Relaxed structures: TiNbO4

Films of TiNbO4 with (100) faces were cut to different thicknesses. Each has the bulk's composition, and bare surfaces. The in-plane lattice was held at the bulk's, and all atoms relaxed.

The (100) surface of TiNbO4 (I-4m2), 3.9 Å film, spin-polarized, relaxed in PBE (VASP):
12
Lattice="3.9251 0 0 0 9.7897 0 0 0 14.9639" pbc="T T F"
O 1.963 3.047 6.306
O 0 9.183 6.446
O 0 5.271 6.496
O 1.963 6.975 6.548
Ti 1.963 4.953 6.837
Nb 0 7.282 6.956
Nb 1.963 2.387 8.008
Ti 0 0.058 8.126
O 0 2.081 8.416
O 1.963 0.376 8.468
O 1.963 4.288 8.518
O 0 7.942 8.658

The (100) surface of TiNbO4 (I-4m2), 7.9 Å film, spin-polarized, relaxed in PBE (VASP):
24
Lattice="3.9251 0 0 0 9.7897 0 0 0 18.8916" pbc="T T F"
O 0 5.272 6.321
O 1.963 3.073 6.45
O 1.963 6.998 6.375
O 0 9.188 6.565
Ti 1.963 4.99 6.769
Nb 0 7.26 6.822
Nb 1.963 2.369 8.154
Ti 0 0.076 8.277
O 1.963 0.358 8.42
O 0 2.079 8.406
O 1.963 4.546 8.52
O 0 7.636 8.617
O 1.963 2.741 10.274
O 0 9.441 10.372
O 0 5.253 10.472
O 1.963 6.973 10.486
Ti 1.963 4.971 10.615
Nb 0 7.264 10.738
Ti 0 0.095 12.122
Nb 1.963 2.365 12.07
O 1.963 4.293 12.327
O 0 7.967 12.442
O 0 2.103 12.517
O 1.963 0.378 12.571
